Relaxed structures: ZrN

Biaxial strain was applied to ZrN in the (001) plane. Positive strain is tensile. The atoms and the rest of the lattice relaxed, so that the only stress is the imposed one.

ZrN (Fm-3m), +1% biaxial strain in the (001) plane, relaxed in PBE (VASP):
{"group": "I4/mmm", "cell": {"a": 3.283, "c": 4.578}, "sites": [["N", "2a", 0, 0, 0], ["Zr", "2b", 0, 0, 0.5]]}

ZrN (Fm-3m), +2% biaxial strain in the (001) plane, relaxed in PBE (VASP):
{"group": "I4/mmm", "cell": {"a": 3.315, "c": 4.561}, "sites": [["N", "2a", 0, 0, 0], ["Zr", "2b", 0, 0, 0.5]]}
